Relaxed structures: CoAs6Te2

In CoAs6Te2, every As atom was replaced by P or Sb. Each began in the structure of CoAs6Te2, and the atoms and the lattice relaxed within its symmetry.

CoSb6Te2 (P-62m), held on the lattice of CoAs6Te2, relaxed in LDA (VASP):
{"group": "P-62m", "cell": {"a": 7.588, "c": 3.66}, "sites": [["Co", "1a", 0, 0, 0], ["Sb", "3f", 0, 0.6338, 0], ["Sb", "3g", 0, 0.2371, 0.5], ["Te", "2d", "1/3", "2/3", 0.5]]}
